Crystal record: KLu2F7 (Cmmm)

KLu2F7 was built from KSc2F7 (Cmmm) by replacing Sc by Y, then replacing Y by Lu.

Structure relaxed by r2SCAN in our DFT code. Also run on that structure: the hybrid HSE06 (our DFT code). Relaxed separately: PBEsol (our DFT code).

Computing times, on virtual CPUs of a shared Intel Xeon server
Method | k-points | One run
r2SCAN (our DFT code) | 4×4×6 | 76 s on 1 CPU
PBEsol (our DFT code) | 4×4×6 | 48 s on 1 CPU
MS-PBEl (VASP) | 4×4×6 | not given
HSE06 (our DFT code) | 3×3×3 | 86 s on 1 CPU
HSE06+BSE (VASP) | 3×3×4 | not given
One run is the wall time to compute the 10-atom cell from scratch, at fixed geometry with those k-points, plus any analysis of its bands, orbitals and charges, which differs between methods. The time of a method with +BSE in its name includes its semilocal bands and screening, but not the run whose gap it borrows.

Property | r2SCAN | HSE06 | PBEsol
Band gap (eV) | 6.61 | 8.62 | 6.04
Formation energy (eV/atom) | −4.131 | n/a | −3.823
Volume per atom (Å³) | 16.06 | n/a | 16.03
Mean static permittivity | 11.1 | n/a | n/a
Harmonic-mean electron mass (m_e) | 0.576 | n/a | 0.560

In r2SCAN the gap is nearly direct; the valence edge is mainly Lu f and F p.

At 0 K, r2SCAN finds no imaginary vibration at the zone centre, though PBEsol finds almost no stiffness against one strain.

The crystal is orthorhombic (Cmmm). Its primitive cell in JSON:
{"lattice_angstrom": [[3.4332, -5.5034, 0.0], [3.4332, 5.5034, 0.0], [0.0, 0.0, 4.2498]], "species": ["F", "F", "F", "F", "F", "F", "F", "K", "Lu", "Lu"], "fractional": [[0.5, 0.5, 0.5], [0.711, 0.289, 0.0], [0.289, 0.711, 0.0], [0.0466, 0.3324, 0.5], [0.9534, 0.6676, 0.5], [0.3324, 0.0466, 0.5], [0.6676, 0.9534, 0.5], [0.0, 0.0, 0.0], [0.6944, 0.3056, 0.5], [0.3056, 0.6944, 0.5]]}

Lu has 7 F at 2.13 to 2.21 Å.